Relaxed structures: Rh4Fe

Hydrostatic pressure was applied to Rh4Fe. The atoms and the lattice relaxed at each pressure.

Rh4Fe (R-3m), spin-polarized, relaxed in r2SCAN (VASP) (doubtful):
{"group": "R-3m", "cell": {"a": 2.688, "c": 32.45}, "sites": [["Fe", "3a", 0, 0, 0], ["Rh", "6c", 0, 0, 0.2001], ["Rh", "6c", 0, 0, 0.3975]]}

Rh4Fe (R-3m), at 4 GPa, spin-polarized, relaxed in PBEsol (VASP):
{"group": "R-3m", "cell": {"a": 2.644, "c": 32.057}, "sites": [["Fe", "3a", 0, 0, 0], ["Rh", "6c", 0, 0, 0.2004], ["Rh", "6c", 0, 0, 0.3972]]}

Rh4Fe (R-3m), at 4 GPa, spin-polarized, relaxed in r2SCAN (VASP) (doubtful):
{"group": "R-3m", "cell": {"a": 2.674, "c": 32.296}, "sites": [["Fe", "3a", 0, 0, 0], ["Rh", "6c", 0, 0, 0.2002], ["Rh", "6c", 0, 0, 0.3975]]}

Rh4Fe (R-3m), at 8 GPa, spin-polarized, relaxed in PBEsol (VASP):
{"group": "R-3m", "cell": {"a": 2.632, "c": 31.907}, "sites": [["Fe", "3a", 0, 0, 0], ["Rh", "6c", 0, 0, 0.2005], ["Rh", "6c", 0, 0, 0.3971]]}

Rh4Fe (R-3m), at 8 GPa, spin-polarized, relaxed in r2SCAN (VASP) (doubtful):
{"group": "R-3m", "cell": {"a": 2.661, "c": 32.16}, "sites": [["Fe", "3a", 0, 0, 0], ["Rh", "6c", 0, 0, 0.2002], ["Rh", "6c", 0, 0, 0.3975]]}

Rh4Fe (R-3m), at 12 GPa, spin-polarized, relaxed in PBEsol (VASP):
{"group": "R-3m", "cell": {"a": 2.621, "c": 31.767}, "sites": [["Fe", "3a", 0, 0, 0], ["Rh", "6c", 0, 0, 0.2005], ["Rh", "6c", 0, 0, 0.397]]}

Rh4Fe (R-3m), at 12 GPa, spin-polarized, relaxed in r2SCAN (VASP) (doubtful):
{"group": "R-3m", "cell": {"a": 2.648, "c": 32.021}, "sites": [["Fe", "3a", 0, 0, 0], ["Rh", "6c", 0, 0, 0.2002], ["Rh", "6c", 0, 0, 0.3975]]}
